Crystal record: Li3PtPd8 (R-3m)

Li3PtPd8 was built from Ca3PtPd8 (R-3m) by replacing Ca by Li.

Method
r2SCAN: meta-GGA DFT, gave the structure
HSE06: hybrid DFT, relaxed for itself
PBEsol: plane-wave DFT, relaxed for itself

Computing times, on virtual CPUs of a shared AMD EPYC server
Method | k-points | One run
r2SCAN | 7×7×7 | 81 s on 1 CPU
PBEsol | 7×7×7 | 60 s on 1 CPU
HSE06 | 7×7×7 | 36 s on 16 CPUs
PBEsol+DMFT (w2dynamics) | 8×8×8 | not given
One run is the wall time to compute the 12-atom cell from scratch, at fixed geometry with those k-points, plus any analysis of its bands, orbitals and charges, which differs between methods. DMFT's k-points and times are for primitive cells, which can have fewer atoms, and one run covers its bands and all the iterations of its loop.

HSE06 tends to make a metal's bands too wide and its moments too large, so a GGA is often nearer to measurement. The density of states is a broadened average over interpolated bands, and can be 20% or more from the value at the Fermi level itself.

Structure
The crystal is trigonal (R-3m). Its primitive cell in POSCAR format:
Li3PtPd8
1.0
-5.1816 0 0
2.5908 -4.4874 0
2.5908 1.4958 8.6699
Li Pd Pt
3 8 1
Direct
0 0 0
0.2857 0.1428 0.4285
0.7143 0.8572 0.5715
0.6654 0.3327 0.9981
0.3346 0.6673 0.0019
0.3293 0.4122 0.7415
0.6707 0.5878 0.2585
0.3293 0.9172 0.7415
0.6707 0.0828 0.2585
0.8243 0.4122 0.7415
0.1757 0.5878 0.2585
0 0.5 0.5

Properties
Formation energy (eV/atom): r2SCAN gives −0.129, HSE06 gives −0.178, PBEsol gives −0.081
Volume per atom (Å³): r2SCAN gives 16.80, HSE06 gives 16.86, PBEsol gives 16.48
Bulk modulus (GPa): r2SCAN gives 118, PBEsol gives 125
Density of states within 0.4 eV of E_F (states/eV per atom): r2SCAN gives 0.63, HSE06 gives 0.43, PBEsol gives 0.70
Shear modulus (GPa): r2SCAN gives 39, PBEsol gives 43
Debye temperature from elasticity (K): r2SCAN gives 276, PBEsol gives 288

It has no band gap in r2SCAN, and the states at the Fermi level are mainly Pd d. It has none in HSE06 either. Dynamical mean-field theory (PBEsol+DMFT in w2dynamics; U = 5.1 eV and J = 0.7 eV on Pd d) describes the paramagnet at 600 K. Such results depend on U and J. The paramagnet is a Fermi liquid. It has a mass enhancement of 1.1 and no large unscreened d moment.

Stability
At 0 K, PBEsol finds no imaginary vibration at the zone centre.